Relaxed structures: Sr2HfZrO6

Hydrostatic pressure was applied to Sr2HfZrO6. The atoms and the lattice relaxed at each pressure.

Sr2HfZrO6 (P4/mmm), at 5 GPa, relaxed in PBEsol (VASP):
{"group": "P4/mmm", "cell": {"a": 5.766, "c": 4.077}, "sites": [["Hf", "1b", 0, 0, 0.5], ["O", "1a", 0, 0, 0], ["O", "1c", 0.5, 0.5, 0], ["O", "4k", 0.2488, 0.2488, 0.5], ["Sr", "2f", 0, 0.5, 0], ["Zr", "1d", 0.5, 0.5, 0.5]]}

Sr2HfZrO6 (P4/mmm), at 10 GPa, relaxed in PBEsol (VASP):
{"group": "P4/mmm", "cell": {"a": 5.719, "c": 4.043}, "sites": [["Hf", "1b", 0, 0, 0.5], ["O", "1a", 0, 0, 0], ["O", "1c", 0.5, 0.5, 0], ["O", "4k", 0.2489, 0.2489, 0.5], ["Sr", "2f", 0, 0.5, 0], ["Zr", "1d", 0.5, 0.5, 0.5]]}

Sr2HfZrO6 (P4/mmm), at 20 GPa, relaxed in PBEsol (VASP):
{"group": "P4/mmm", "cell": {"a": 5.637, "c": 3.985}, "sites": [["Hf", "1b", 0, 0, 0.5], ["O", "1a", 0, 0, 0], ["O", "1c", 0.5, 0.5, 0], ["O", "4k", 0.2489, 0.2489, 0.5], ["Sr", "2f", 0, 0.5, 0], ["Zr", "1d", 0.5, 0.5, 0.5]]}
